Computed properties of AgY4Ga3 (P4/mmm)

This crystal was derived from MgY4Ga3 (P4/mmm) by replacing Mg by Ag.

Method
r2SCAN: meta-GGA DFT (our DFT code), gave the structure
PBEsol: plane-wave DFT (our DFT code), relaxed for itself

Computing times, on virtual CPUs of a shared AMD EPYC server
Method | k-points | One run
r2SCAN (our DFT code) | 8×8×6 | 67 s on 1 CPU
PBEsol (our DFT code) | 8×8×6 | 35 s on 1 CPU
MGGAC (VASP) | 8×8×6 | not given
MS2 (GPAW) | 8×8×6 | not given
HSE06 (our DFT code) | 7×7×5 | 34 s on 6 CPUs
One run is the wall time to compute the 8-atom cell from scratch, at fixed geometry with those k-points, plus any analysis of its bands, orbitals and charges, which differs between methods.

The resistivity is only the part that phonons cause in a perfect, ordered crystal, by the Boltzmann equation with harmonic phonons and no thermal expansion. In tests, half of 74 compounds measured 1.1 to 2 times r2SCAN's value, or 1.2 to 2.1 times PBEsol's, in part from their defects. A quarter measured more, carbides often several times as much, and a few about a third less than was computed. The mean over directions is the inverse of the mean conductivity, and is near a polycrystal's value.

Structure
The crystal is tetragonal (P4/mmm). Its primitive cell in POSCAR format:
AgY4Ga3
1.0
5.0488 0 0
0 5.0488 0
0 0 7.2408
Ag Ga Y
1 3 4
Direct
0 0 0
0 0 0.5
0.5 0.5 0
0.5 0.5 0.5
0 0.5 0.2527
0 0.5 0.7473
0.5 0 0.2527
0.5 0 0.7473

Properties
Formation energy (eV/atom): r2SCAN gives −0.606, PBEsol gives −0.575
Volume per atom (Å³): r2SCAN gives 23.07, PBEsol gives 22.30
Resistivity from phonons at 300 K (mean over directions), in μΩ cm: r2SCAN gives 44.5, PBEsol gives 46.0
Bulk modulus (GPa): PBEsol gives 74

It has no band gap in r2SCAN, and the states at the Fermi level are mainly Y d. It has none in HSE06 either.

Stability
At 0 K, r2SCAN finds no imaginary vibration in a supercell of 64 atoms.